Crystal record: Fe2MnNi (P2/m)

This crystal was modelled from Fe2PtNi (P2/m; itself made from Ni by substitution) by replacing Pt by Mn.

We optimised the atoms and lattice with plane-wave PBE, keeping the symmetry.

Computing times, on virtual CPUs of a shared Intel Xeon (Granite Rapids) server
Method | k-points | One run
PBE | 9×14×9 | 98 s on 6 CPUs
One run is the wall time to compute the 4-atom cell from scratch, at fixed geometry with those k-points, plus any analysis of its bands, orbitals and charges, which differs between methods.

The density of states is a broadened average over interpolated bands, and can be 20% or more from the value at the Fermi level itself. The formation energy's elemental references include antiferromagnetic fcc Mn. The Fermi velocity is from interpolated bands, which at times puts it 10 to 20% too low. Bulk Fe2MnNi was computed with parallel spins. At its relaxed geometry under PBE, the lower of two antiparallel starts ends about 35 meV per magnetic atom lower, so the moment, gap and stability given are not the ground state's.

The crystal is monoclinic (P2/m). Its primitive cell in JSON:
{"lattice_angstrom": [[0.0, -1.3873, 4.0871], [2.4693, 0.0, 0.0], [0.0, 4.3249, -0.0495]], "species": ["Fe", "Fe", "Ni", "Mn"], "fractional": [[0.0, 0.5, 0.5], [0.5, 0.0, 0.5], [0.5, 0.5, 0.0], [0.0, 0.0, 0.0]]}

Property | PBE
Formation energy (eV/atom) | 0.098
Spin moment per atom (μB) | 1.11
Volume per atom (Å³) | 10.87
Density of states at E_F (states/eV per atom) | 1.53
Mean Fermi velocity (10⁵ m/s) | 2.3

It has no band gap in PBE, and the states at the Fermi level are mainly Fe d and Mn d. The machine-learned potential SevenNet-0 has no result, as it relaxes the parent to another structure.

In PBE it is unstable against its elements.